Relaxed structures: LaAlSi

Biaxial strain was applied to LaAlSi in the (001) plane. Positive strain is tensile. Indices refer to the conventional cell of the ordered crystal (I41md). The atoms and the rest of the lattice relaxed, so that the only stress is the imposed one.

LaAlSi (I41md), relaxed in LDA (VASP):
{"group": "I4_1md", "cell": {"a": 4.244, "c": 14.546}, "sites": [["Al", "4a", 0, 0, 0.7917], ["La", "4a", 0, 0, 0.3753], ["Si", "4a", 0, 0, 0.9581]]}

LaAlSi (I41md), -2.4% biaxial strain in the (001) plane, relaxed in LDA (VASP):
{"group": "I4_1md", "cell": {"a": 4.142, "c": 14.749}, "sites": [["Al", "4a", 0, 0, 0.7921], ["La", "4a", 0, 0, 0.376], ["Si", "4a", 0, 0, 0.9569]]}

LaAlSi (I41md), -1.2% biaxial strain in the (001) plane, relaxed in LDA (VASP):
{"group": "I4_1md", "cell": {"a": 4.193, "c": 14.647}, "sites": [["Al", "4a", 0, 0, 0.7919], ["La", "4a", 0, 0, 0.3757], ["Si", "4a", 0, 0, 0.9574]]}

LaAlSi (I41md), +1.2% biaxial strain in the (001) plane, relaxed in LDA (VASP):
{"group": "I4_1md", "cell": {"a": 4.295, "c": 14.436}, "sites": [["Al", "4a", 0, 0, 0.7914], ["La", "4a", 0, 0, 0.3747], ["Si", "4a", 0, 0, 0.9589]]}

LaAlSi (I41md), +2.4% biaxial strain in the (001) plane, relaxed in LDA (VASP):
{"group": "I4_1md", "cell": {"a": 4.346, "c": 14.343}, "sites": [["Al", "4a", 0, 0, 0.7911], ["La", "4a", 0, 0, 0.3743], ["Si", "4a", 0, 0, 0.9596]]}

LaAlSi (I41md), +2.4% biaxial strain in the (001) plane, other dimensions held, relaxed in LDA (VASP):
{"group": "I4_1md", "cell": {"a": 4.346, "c": 14.546}, "sites": [["Al", "4a", 0, 0, 0.7914], ["La", "4a", 0, 0, 0.3746], ["Si", "4a", 0, 0, 0.959]]}
